Computed properties of Ti3Ru2Pt (P4/mmm)

This crystal was derived from Sc3Ru2Pt (P4/mmm) by replacing Sc by Ti.

Method
Structure relaxed by r2SCAN in the program VASP. Relaxed separately: PBEsol (GPAW) and the machine-learned potential MACE-MPA-0.

Computing times, on virtual CPUs of a shared Intel Xeon server
Method | k-points | One run
r2SCAN (VASP) | 11×11×4 | not given
r2SCAN (GPAW) | 11×11×4 | 2.2 min on 6 CPUs
PBEsol (GPAW) | 11×11×4 | 2 min on 2 CPUs
OFR2 (VASP) | 11×11×4 | not given
MACE-MPA-0 | n/a | under 1 s on 1 CPU
One run is the wall time to compute the 6-atom cell from scratch, at fixed geometry with those k-points, plus any analysis of its bands, orbitals and charges, which differs between methods.

The density of states is a broadened average over interpolated bands, and can be 20% or more from the value at the Fermi level itself.

Structure
The crystal is tetragonal, P4/mmm (No. 123), with a = 3.129 Å, c = 9.115 Å. Its sites are Ti 1a (0, 0, 0), 2g (0, 0, 0.327); Ru 2h (1/2, 1/2, 0.167); Pt 1d (1/2, 1/2, 1/2).

Properties
Formation energy (eV/atom): r2SCAN gives −0.832, PBEsol gives −0.735, MACE-MPA-0 gives −0.762
Volume per atom (Å³): r2SCAN gives 14.88, PBEsol gives 14.55, MACE-MPA-0 gives 15.00
Bulk modulus (GPa): MACE-MPA-0 gives 190
Density of states at E_F (states/eV per atom): r2SCAN gives 0.85, PBEsol gives 0.92

It has no band gap in r2SCAN.

Stability
At 0 K, MACE-MPA-0 finds a vibration that is very soft or unstable.